Relaxed structures: SrAuZnGa2

In SrAuZnGa2, every Au atom was replaced by Cu, Pd or Ag. Each began in the structure of SrAuZnGa2, and the atoms and the lattice relaxed within its symmetry.

SrAuZnGa2 (I-4m2), relaxed in PBEsol (our DFT code):
{"group": "I-4m2", "cell": {"a": 4.377, "c": 10.595}, "sites": [["Au", "2c", 0, 0.5, 0.25], ["Ga", "4e", 0, 0, 0.3795], ["Sr", "2a", 0, 0, 0], ["Zn", "2d", 0, 0.5, 0.75]]}

SrAuZnGa2 (I-4m2), relaxed in rVV10 (VASP):
{"group": "I-4m2", "cell": {"a": 4.531, "c": 10.721}, "sites": [["Au", "2c", 0, 0.5, 0.25], ["Ga", "4e", 0, 0, 0.3791], ["Sr", "2a", 0, 0, 0], ["Zn", "2d", 0, 0.5, 0.75]]}

SrAuZnGa2 (I-4m2), relaxed in GAM (VASP):
{"group": "I-4m2", "cell": {"a": 4.557, "c": 10.944}, "sites": [["Au", "2c", 0, 0.5, 0.25], ["Ga", "4e", 0, 0, 0.3807], ["Sr", "2a", 0, 0, 0], ["Zn", "2d", 0, 0.5, 0.75]]}

SrAuZnGa2 (I-4m2), relaxed in r2SCAN+SOC (our DFT code):
{"group": "I-4m2", "cell": {"a": 4.417, "c": 10.61}, "sites": [["Au", "2c", 0, 0.5, 0.25], ["Ga", "4e", 0, 0, 0.3784], ["Sr", "2a", 0, 0, 0], ["Zn", "2d", 0, 0.5, 0.75]]}

SrAuZnGa2 (I-4m2), relaxed in HSE06 (our DFT code):
{"group": "I-4m2", "cell": {"a": 4.428, "c": 10.794}, "sites": [["Au", "2c", 0, 0.5, 0.25], ["Ga", "4e", 0, 0, 0.3796], ["Sr", "2a", 0, 0, 0], ["Zn", "2d", 0, 0.5, 0.75]]}

SrAuZnGa2 (I-4m2), relaxed in vdW-DF-cx (SIESTA):
{"group": "I-4m2", "cell": {"a": 4.387, "c": 10.657}, "sites": [["Au", "2c", 0, 0.5, 0.25], ["Ga", "4e", 0, 0, 0.3808], ["Sr", "2a", 0, 0, 0], ["Zn", "2d", 0, 0.5, 0.75]]}

SrCuZnGa2 (I-4m2), relaxed in PBEsol (our DFT code):
{"group": "I-4m2", "cell": {"a": 4.295, "c": 10.321}, "sites": [["Cu", "2c", 0, 0.5, 0.25], ["Ga", "4e", 0, 0, 0.3741], ["Sr", "2a", 0, 0, 0], ["Zn", "2d", 0, 0.5, 0.75]]}

SrCuZnGa2 (I-4m2), relaxed in rVV10 (VASP):
{"group": "I-4m2", "cell": {"a": 4.406, "c": 10.557}, "sites": [["Cu", "2c", 0, 0.5, 0.25], ["Ga", "4e", 0, 0, 0.3745], ["Sr", "2a", 0, 0, 0], ["Zn", "2d", 0, 0.5, 0.75]]}

SrCuZnGa2 (I-4m2), relaxed in GAM (VASP):
{"group": "I-4m2", "cell": {"a": 4.46, "c": 10.653}, "sites": [["Cu", "2c", 0, 0.5, 0.25], ["Ga", "4e", 0, 0, 0.3767], ["Sr", "2a", 0, 0, 0], ["Zn", "2d", 0, 0.5, 0.75]]}

SrCuZnGa2 (I-4m2), relaxed in r2SCAN+SOC (our DFT code):
{"group": "I-4m2", "cell": {"a": 4.335, "c": 10.384}, "sites": [["Cu", "2c", 0, 0.5, 0.25], ["Ga", "4e", 0, 0, 0.3733], ["Sr", "2a", 0, 0, 0], ["Zn", "2d", 0, 0.5, 0.75]]}

SrCuZnGa2 (I-4m2), relaxed in HSE06 (our DFT code):
{"group": "I-4m2", "cell": {"a": 4.385, "c": 10.474}, "sites": [["Cu", "2c", 0, 0.5, 0.25], ["Ga", "4e", 0, 0, 0.3749], ["Sr", "2a", 0, 0, 0], ["Zn", "2d", 0, 0.5, 0.75]]}

SrCuZnGa2 (I-4m2), relaxed in vdW-DF-cx (SIESTA):
{"group": "I-4m2", "cell": {"a": 4.292, "c": 10.442}, "sites": [["Cu", "2c", 0, 0.5, 0.25], ["Ga", "4e", 0, 0, 0.3757], ["Sr", "2a", 0, 0, 0], ["Zn", "2d", 0, 0.5, 0.75]]}

SrPdZnGa2 (I-4m2), relaxed in r2SCAN (our DFT code):
{"group": "I-4m2", "cell": {"a": 4.502, "c": 9.972}, "sites": [["Ga", "4e", 0, 0, 0.3693], ["Pd", "2c", 0, 0.5, 0.25], ["Sr", "2a", 0, 0, 0], ["Zn", "2d", 0, 0.5, 0.75]]}

SrPdZnGa2 (I-4m2), relaxed in rVV10 (VASP):
{"group": "I-4m2", "cell": {"a": 4.597, "c": 10.058}, "sites": [["Ga", "4e", 0, 0, 0.3696], ["Pd", "2c", 0, 0.5, 0.25], ["Sr", "2a", 0, 0, 0], ["Zn", "2d", 0, 0.5, 0.75]]}

SrPdZnGa2 (I-4m2), relaxed in GAM (VASP):
{"group": "I-4m2", "cell": {"a": 4.678, "c": 9.98}, "sites": [["Ga", "4e", 0, 0, 0.3698], ["Pd", "2c", 0, 0.5, 0.25], ["Sr", "2a", 0, 0, 0], ["Zn", "2d", 0, 0.5, 0.75]]}

SrPdZnGa2 (I-4m2), relaxed in r2SCAN+SOC (our DFT code):
{"group": "I-4m2", "cell": {"a": 4.499, "c": 9.984}, "sites": [["Ga", "4e", 0, 0, 0.3695], ["Pd", "2c", 0, 0.5, 0.25], ["Sr", "2a", 0, 0, 0], ["Zn", "2d", 0, 0.5, 0.75]]}

SrPdZnGa2 (I-4m2), relaxed in HSE06 (our DFT code):
{"group": "I-4m2", "cell": {"a": 4.54, "c": 10.024}, "sites": [["Ga", "4e", 0, 0, 0.3688], ["Pd", "2c", 0, 0.5, 0.25], ["Sr", "2a", 0, 0, 0], ["Zn", "2d", 0, 0.5, 0.75]]}

SrPdZnGa2 (I-4m2), relaxed in vdW-DF-cx (SIESTA):
{"group": "I-4m2", "cell": {"a": 4.386, "c": 10.386}, "sites": [["Ga", "4e", 0, 0, 0.3749], ["Pd", "2c", 0, 0.5, 0.25], ["Sr", "2a", 0, 0, 0], ["Zn", "2d", 0, 0.5, 0.75]]}

SrAgZnGa2 (I-4m2), relaxed in PBEsol (our DFT code):
{"group": "I-4m2", "cell": {"a": 4.393, "c": 10.605}, "sites": [["Ag", "2c", 0, 0.5, 0.25], ["Ga", "4e", 0, 0, 0.38], ["Sr", "2a", 0, 0, 0], ["Zn", "2d", 0, 0.5, 0.75]]}

SrAgZnGa2 (I-4m2), relaxed in rVV10 (VASP):
{"group": "I-4m2", "cell": {"a": 4.529, "c": 10.782}, "sites": [["Ag", "2c", 0, 0.5, 0.25], ["Ga", "4e", 0, 0, 0.3801], ["Sr", "2a", 0, 0, 0], ["Zn", "2d", 0, 0.5, 0.75]]}

SrAgZnGa2 (I-4m2), relaxed in GAM (VASP):
{"group": "I-4m2", "cell": {"a": 4.585, "c": 10.996}, "sites": [["Ag", "2c", 0, 0.5, 0.25], ["Ga", "4e", 0, 0, 0.3821], ["Sr", "2a", 0, 0, 0], ["Zn", "2d", 0, 0.5, 0.75]]}

SrAgZnGa2 (I-4m2), relaxed in r2SCAN+SOC (our DFT code):
{"group": "I-4m2", "cell": {"a": 4.445, "c": 10.638}, "sites": [["Ag", "2c", 0, 0.5, 0.25], ["Ga", "4e", 0, 0, 0.3796], ["Sr", "2a", 0, 0, 0], ["Zn", "2d", 0, 0.5, 0.75]]}

SrAgZnGa2 (I-4m2), relaxed in HSE06 (our DFT code):
{"group": "I-4m2", "cell": {"a": 4.487, "c": 10.713}, "sites": [["Ag", "2c", 0, 0.5, 0.25], ["Ga", "4e", 0, 0, 0.3801], ["Sr", "2a", 0, 0, 0], ["Zn", "2d", 0, 0.5, 0.75]]}

SrAgZnGa2 (I-4m2), relaxed in vdW-DF-cx (SIESTA):
{"group": "I-4m2", "cell": {"a": 4.397, "c": 10.678}, "sites": [["Ag", "2c", 0, 0.5, 0.25], ["Ga", "4e", 0, 0, 0.381], ["Sr", "2a", 0, 0, 0], ["Zn", "2d", 0, 0.5, 0.75]]}

SrCuZnGa2 (I-4m2), held on the lattice of SrAuZnGa2, relaxed in r2SCAN (our DFT code):
{"group": "I-4m2", "cell": {"a": 4.423, "c": 10.625}, "sites": [["Cu", "2c", 0, 0.5, 0.25], ["Ga", "4e", 0, 0, 0.3715], ["Sr", "2a", 0, 0, 0], ["Zn", "2d", 0, 0.5, 0.75]]}

SrCuZnGa2 (I-4m2), held on the lattice of SrAuZnGa2, relaxed in PBEsol (our DFT code):
{"group": "I-4m2", "cell": {"a": 4.377, "c": 10.595}, "sites": [["Cu", "2c", 0, 0.5, 0.25], ["Ga", "4e", 0, 0, 0.3725], ["Sr", "2a", 0, 0, 0], ["Zn", "2d", 0, 0.5, 0.75]]}

SrCuZnGa2 (I-4m2), held on the lattice of SrAuZnGa2, relaxed in rVV10 (VASP):
{"group": "I-4m2", "cell": {"a": 4.532, "c": 10.72}, "sites": [["Cu", "2c", 0, 0.5, 0.25], ["Ga", "4e", 0, 0, 0.3723], ["Sr", "2a", 0, 0, 0], ["Zn", "2d", 0, 0.5, 0.75]]}

SrCuZnGa2 (I-4m2), held on the lattice of SrAuZnGa2, relaxed in GAM (VASP):
{"group": "I-4m2", "cell": {"a": 4.557, "c": 10.945}, "sites": [["Cu", "2c", 0, 0.5, 0.25], ["Ga", "4e", 0, 0, 0.3756], ["Sr", "2a", 0, 0, 0], ["Zn", "2d", 0, 0.5, 0.75]]}

SrCuZnGa2 (I-4m2), held on the lattice of SrAuZnGa2, relaxed in r2SCAN+SOC (our DFT code):
{"group": "I-4m2", "cell": {"a": 4.417, "c": 10.61}, "sites": [["Cu", "2c", 0, 0.5, 0.25], ["Ga", "4e", 0, 0, 0.3716], ["Sr", "2a", 0, 0, 0], ["Zn", "2d", 0, 0.5, 0.75]]}

SrCuZnGa2 (I-4m2), held on the lattice of SrAuZnGa2, relaxed in HSE06 (our DFT code):
{"group": "I-4m2", "cell": {"a": 4.429, "c": 10.793}, "sites": [["Cu", "2c", 0, 0.5, 0.25], ["Ga", "4e", 0, 0, 0.3741], ["Sr", "2a", 0, 0, 0], ["Zn", "2d", 0, 0.5, 0.75]]}

SrCuZnGa2 (I-4m2), held on the lattice of SrAuZnGa2, relaxed in vdW-DF-cx (SIESTA):
{"group": "I-4m2", "cell": {"a": 4.387, "c": 10.66}, "sites": [["Cu", "2c", 0, 0.5, 0.25], ["Ga", "4e", 0, 0, 0.3738], ["Sr", "2a", 0, 0, 0], ["Zn", "2d", 0, 0.5, 0.75]]}
